Relaxed structures: TiAl3

Films of TiAl3 with (111) faces were cut to different thicknesses. Each has the bulk's composition, and bare surfaces. The in-plane lattice was held at the bulk's, and all atoms relaxed.

The (111) surface of TiAl3 (Pm-3m), 4.6 Å film, relaxed in PBEsol (GPAW):
8
Lattice="5.5889 0 0 -2.7945 4.8402 0 0 0 15.2799" pbc="T T F"
Al 0 1.57 6.341
Al -1.435 4.055 6.341
Al 1.435 4.055 6.341
Ti 2.794 1.613 6.727
Ti 0 3.227 8.553
Al 1.36 0.785 8.939
Al 4.229 0.785 8.939
Al 2.794 3.27 8.939

The (111) surface of TiAl3 (Pm-3m), 11.4 Å film, relaxed in OFR2 (VASP):
20
Lattice="5.5767 0 0 -2.7883 4.8295 0 0 0 22.1197" pbc="T T F"
Al 0 1.617 6.323
Al -1.388 4.021 6.323
Al 1.388 4.021 6.323
Ti 2.788 1.61 6.645
Al 1.377 0.795 8.747
Al 4.2 0.795 8.747
Al 2.788 3.24 8.747
Ti 0 3.22 8.838
Ti 0 0 11.06
Al 2.788 0 11.06
Al -1.394 2.415 11.06
Al 1.394 2.415 11.06
Ti 2.788 1.61 13.281
Al 0 1.59 13.373
Al -1.412 4.035 13.373
Al 1.412 4.035 13.373
Ti 0 3.22 15.475
Al 1.4 0.808 15.797
Al 4.176 0.808 15.797
Al 2.788 3.213 15.797
